Crystal record: BaCa4Bi2O2 (Pmm2)

This crystal was derived from Sr5Bi2O2 (P4/mmm) by replacing 80% of the Sr by Ca in an ordered pattern, then replacing Sr by Ba.

r2SCAN: meta-GGA DFT (VASP), gave the structure
HSE06: hybrid DFT (VASP), at the r2SCAN geometry
PBEsol: plane-wave DFT (VASP), relaxed for itself

Computing times, on virtual CPUs of a shared Intel Xeon server
Method | k-points | One run
r2SCAN (VASP) | 5×5×3 | 5.9 min on 1 CPU
PBEsol (VASP) | 5×5×3 | 3.1 min on 1 CPU
HLE17 (VASP) | 5×5×3 | 36 min on 1 CPU
HSE06 (VASP) | 3×3×2 | 1.9 min on 16 CPUs
One run is the wall time to compute the 9-atom cell from scratch, at fixed geometry with those k-points, plus any analysis of its bands, orbitals and charges, which differs between methods.

Spin-orbit coupling is left out of the properties listed below, though the crystal holds Bi.

{"space_group": "Pmm2 (No. 25)", "abc_angstrom": [4.856, 5.024, 9.77], "angles": [90, 90, 90], "sites": [["O", "1a", 0, 0, 0.7733], ["O", "1a", 0, 0, 0.2356], ["Ca", "1a", 0, 0, 0.0065], ["Ca", "1c", 0.5, 0, 0.7267], ["Ca", "1c", 0.5, 0, 0.2798], ["Ba", "1b", 0, 0.5, 0.7208], ["Ca", "1b", 0, 0.5, 0.2652], ["Bi", "1d", 0.5, 0.5, 0.0076], ["Bi", "1d", 0.5, 0.5, 0.4845]]}

Property | r2SCAN | HSE06 | PBEsol
Band gap (eV) | 0.65 | 0.93 | 0.23
Formation energy (eV/atom) | −1.935 | n/a | −1.778
Volume per atom (Å³) | 26.49 | n/a | 25.71
Bulk modulus (GPa) | 50 | n/a | 50
Harmonic-mean electron mass (m_e) | 0.187 | n/a | n/a
Harmonic-mean hole mass (m_e) | 0.22 | n/a | n/a

In r2SCAN the gap is direct; the valence edge is mainly Bi p.

At 0 K, PBEsol finds no imaginary vibration at the zone centre, though the machine-learned potential SevenNet-0+D3(BJ) finds a vibration that is very soft or unstable.